Monoclinic AuV3O8 from first principles

The starting structure is that of AgV3O8 (P21/m), with Ag replaced by Au.

VASP relaxed the atoms and the lattice in PBE+U, with PBE PAW potentials (O, V_pv, Au), a 520 eV cutoff, Gaussian smearing of 0.05 eV, U = 3.25 eV on V d and 4×6×2 k-points along the computed cell's own vectors. r2SCAN was run once at that geometry, with no U, from the same starting spins. The spins are collinear and spin–orbit coupling is left out, so no moment has an orbital part. An atom's moment is the part within a sphere round it, so the atoms' moments needn't add up to the cell's.

Computing times, on virtual CPUs of a shared Intel Xeon server
Method | k-points | Work | Runs | Total CPU time
PBE+U (VASP) | 4×6×2 | 1 cell of 24 atoms, relaxed | 5 | 4.2 h
r2SCAN (VASP) | 4×6×2 | 1 cell of 24 atoms, fixed geometry | 1 | 2 h
A total includes any relaxation, mostly from another method's geometry, and further runs for band edges, spin states, other properties or references, whose cells and meshes can differ.

The PBE+U formation energy is against the pure elements, each relaxed by the same method but with no U on V. It includes the fitted corrections of Wang et al. (2021) that the Materials Project uses: −0.687 eV for each O and −1.700 eV for each V. In a test on known compounds, such values lay typically 0.05 eV per atom from measured enthalpies, and over 0.18 in one case of ten. It doesn't show whether the crystal is stable against other compounds.

The crystal is monoclinic, P21/m (No. 11), with a = 6.760 Å, b = 3.655 Å, c = 12.840 Å, β = 99.0°. These and the sites are of the conventional cell, and the computed one has 24 atoms.

Element | Site | Position | Spin moment in PBE+U (μB) | Spin moment in r2SCAN (μB)
O | 2e | 0.2157, 1/4, 0.7198 | 0.00 | 0.00
O | 2e | 0.4258, 1/4, 0.1280 | 0.00 | 0.00
O | 2e | 0.0564, 1/4, 0.4506 | 0.00 | 0.00
O | 2e | 0.6442, 1/4, 0.4721 | 0.00 | 0.00
O | 2e | 0.0163, 1/4, 0.1730 | 0.00 | 0.00
O | 2e | 0.1245, 3/4, 0.0616 | 0.00 | 0.00
O | 2e | 0.1955, 3/4, 0.3136 | 0.00 | 0.00
O | 2e | 0.2547, 1/4, 0.9235 | 0.00 | 0.00
V | 2e | 0.2045, 1/4, 0.0585 | 0.00 | 0.00
V | 2e | 0.0578, 1/4, 0.8096 | 0.00 | 0.00
V | 2e | 0.1447, 3/4, 0.4498 | 0.00 | 0.00
Au | 2e | 0.5074, 1/4, 0.7037 | 0.00 | 0.00

Net spin moment of the 24-atom cell: PBE+U gives 0.00 μB, r2SCAN gives 0.00 μB
Formation energy: PBE+U gives −1.980 eV/atom
Volume: PBE+U gives 13.05 Å³ per atom

In PBE+U the state given has no atom with a moment of 0.1 μB or more, and a gap at the computed k-points. Its spins started with sizes of 3 μB on V. The crystal was first relaxed from a start with parallel spins, and two other patterns of signs were then tried at that geometry. Both ended with much the same moments as the first. An order that wasn't tried may lie lower. The relaxation kept the symmetry of the atoms and their starting spins. Any distortions of under 0.02 Å were then averaged out.